Computed properties of LaZnPO (R-3m)

The starting structure is a calculated one from the Alexandria database (agm002176743).

Structure relaxed by r2SCAN in the program VASP. Also run on that structure: the hybrid HSE06 (VASP). Relaxed separately: PBEsol (VASP) and the machine-learned potential MACE-MPA-0.

Computing times, on virtual CPUs of a shared Intel Xeon server
Method | k-points | One run
r2SCAN (VASP) | 10×10×10 | 5.1 min on 16 CPUs
PBEsol (VASP) | 10×10×10 | 3.5 min on 4 CPUs
mBEEF (VASP) | 10×10×10 | 8.6 min on 6 CPUs
sX-LDA (VASP) | 4×4×4 | 34 min on 16 CPUs
HSE06 (VASP) | 4×4×4 | 13 min on 16 CPUs
MACE-MPA-0 | n/a | under 1 s on 1 CPU
One run is the wall time to compute the 8-atom cell from scratch, at fixed geometry with those k-points, plus any analysis of its bands, orbitals and charges, which differs between methods. Semilocal runs correct the energies, forces and stresses of sX-LDA (VASP) and HSE06 (VASP) for a coarse k-mesh, and a single run's time leaves them out.

The formation energy's elemental references include orthorhombic P. The HSE06 k-mesh is coarse, which can put its gap about 0.1 eV off.

Trigonal, R-3m (No. 166, hexagonal axes), with a = 4.026 Å, c = 31.540 Å
O 6c (0, 0, 0.1948)
P 6c (0, 0, 0.3842)
Zn 6c (0, 0, 0.3040)
La 6c (0, 0, 0.1180)

La has 4 O at 2.41 to 2.42 Å; Zn has 4 P at 2.42 to 2.53 Å.

Property | Method and value
Band gap (eV) | r2SCAN gives 1.46, HSE06 gives 1.99, PBEsol gives 1.16
Formation energy (eV/atom) | r2SCAN gives −2.119, PBEsol gives −1.937, MACE-MPA-0 gives −1.977
Volume per atom (Å³) | r2SCAN gives 18.45, PBEsol gives 17.93, MACE-MPA-0 gives 18.64
Bulk modulus (GPa) | MACE-MPA-0 gives 104
Harmonic-mean electron mass (m_e) | r2SCAN gives 0.285, HSE06 gives 0.278
Harmonic-mean hole mass (m_e) | r2SCAN gives 0.42, HSE06 gives 0.40

In r2SCAN the gap is direct; the valence edge is mainly P p. mBJ in the program VASP has no result, as it failed a test of convergence.

A sample of this composition has been made, with a cell that fits P4/nmm (Taylor et al., 2013).

At 0 K, MACE-MPA-0 finds no imaginary vibration in a supercell of 32 atoms.